Relaxed structures: B2NP

Hydrostatic pressure was applied to B2NP. The atoms and the lattice relaxed at each pressure.

B2NP (I-42d), relaxed in r2SCAN (VASP):
{"group": "I-42d", "cell": {"a": 4.115, "c": 8.123}, "sites": [["B", "8d", 0.1902, 0.25, 0.625], ["N", "4b", 0, 0, 0.5], ["P", "4a", 0, 0, 0]]}

B2NP (I-42d), relaxed in LDA (GPAW):
{"group": "I-42d", "cell": {"a": 4.077, "c": 8.015}, "sites": [["B", "8d", 0.186, 0.25, 0.625], ["N", "4b", 0, 0, 0.5], ["P", "4a", 0, 0, 0]]}

B2NP (I-42d), relaxed in LAK (VASP):
{"group": "I-42d", "cell": {"a": 4.135, "c": 8.17}, "sites": [["B", "8d", 0.1927, 0.25, 0.625], ["N", "4b", 0, 0, 0.5], ["P", "4a", 0, 0, 0]]}

B2NP (I-42d), relaxed in AM05 (SIESTA):
{"group": "I-42d", "cell": {"a": 4.117, "c": 8.081}, "sites": [["B", "8d", 0.1852, 0.25, 0.625], ["N", "4b", 0, 0, 0.5], ["P", "4a", 0, 0, 0]]}

B2NP (I-42d), at 1.5 GPa, relaxed in r2SCAN (VASP):
{"group": "I-42d", "cell": {"a": 4.107, "c": 8.106}, "sites": [["B", "8d", 0.19, 0.25, 0.625], ["N", "4b", 0, 0, 0.5], ["P", "4a", 0, 0, 0]]}

B2NP (I-42d), at 1.5 GPa, relaxed in PBEsol (VASP):
{"group": "I-42d", "cell": {"a": 4.097, "c": 8.054}, "sites": [["B", "8d", 0.1864, 0.25, 0.625], ["N", "4b", 0, 0, 0.5], ["P", "4a", 0, 0, 0]]}

B2NP (I-42d), at 1.5 GPa, relaxed in LAK (VASP):
{"group": "I-42d", "cell": {"a": 4.127, "c": 8.152}, "sites": [["B", "8d", 0.1925, 0.25, 0.625], ["N", "4b", 0, 0, 0.5], ["P", "4a", 0, 0, 0]]}

B2NP (I-42d), at 1.5 GPa, relaxed in AM05 (SIESTA):
{"group": "I-42d", "cell": {"a": 4.108, "c": 8.064}, "sites": [["B", "8d", 0.1851, 0.25, 0.625], ["N", "4b", 0, 0, 0.5], ["P", "4a", 0, 0, 0]]}

B2NP (I-42d), at 3 GPa, relaxed in r2SCAN (VASP):
{"group": "I-42d", "cell": {"a": 4.099, "c": 8.089}, "sites": [["B", "8d", 0.1898, 0.25, 0.625], ["N", "4b", 0, 0, 0.5], ["P", "4a", 0, 0, 0]]}

B2NP (I-42d), at 3 GPa, relaxed in PBEsol (VASP):
{"group": "I-42d", "cell": {"a": 4.089, "c": 8.038}, "sites": [["B", "8d", 0.1862, 0.25, 0.625], ["N", "4b", 0, 0, 0.5], ["P", "4a", 0, 0, 0]]}

B2NP (I-42d), at 3 GPa, relaxed in LAK (VASP):
{"group": "I-42d", "cell": {"a": 4.118, "c": 8.135}, "sites": [["B", "8d", 0.1923, 0.25, 0.625], ["N", "4b", 0, 0, 0.5], ["P", "4a", 0, 0, 0]]}

B2NP (I-42d), at 3 GPa, relaxed in AM05 (SIESTA):
{"group": "I-42d", "cell": {"a": 4.1, "c": 8.046}, "sites": [["B", "8d", 0.1849, 0.25, 0.625], ["N", "4b", 0, 0, 0.5], ["P", "4a", 0, 0, 0]]}

B2NP (I-42d), at 6 GPa, relaxed in r2SCAN (VASP):
{"group": "I-42d", "cell": {"a": 4.084, "c": 8.056}, "sites": [["B", "8d", 0.1895, 0.25, 0.625], ["N", "4b", 0, 0, 0.5], ["P", "4a", 0, 0, 0]]}

B2NP (I-42d), at 6 GPa, relaxed in PBEsol (VASP):
{"group": "I-42d", "cell": {"a": 4.074, "c": 8.005}, "sites": [["B", "8d", 0.1859, 0.25, 0.625], ["N", "4b", 0, 0, 0.5], ["P", "4a", 0, 0, 0]]}

B2NP (I-42d), at 6 GPa, relaxed in LDA (GPAW):
{"group": "I-42d", "cell": {"a": 4.047, "c": 7.952}, "sites": [["B", "8d", 0.1854, 0.25, 0.625], ["N", "4b", 0, 0, 0.5], ["P", "4a", 0, 0, 0]]}

B2NP (I-42d), at 6 GPa, relaxed in LAK (VASP):
{"group": "I-42d", "cell": {"a": 4.102, "c": 8.101}, "sites": [["B", "8d", 0.1919, 0.25, 0.625], ["N", "4b", 0, 0, 0.5], ["P", "4a", 0, 0, 0]]}

B2NP (I-42d), at 6 GPa, relaxed in AM05 (SIESTA):
{"group": "I-42d", "cell": {"a": 4.085, "c": 8.012}, "sites": [["B", "8d", 0.1846, 0.25, 0.625], ["N", "4b", 0, 0, 0.5], ["P", "4a", 0, 0, 0]]}
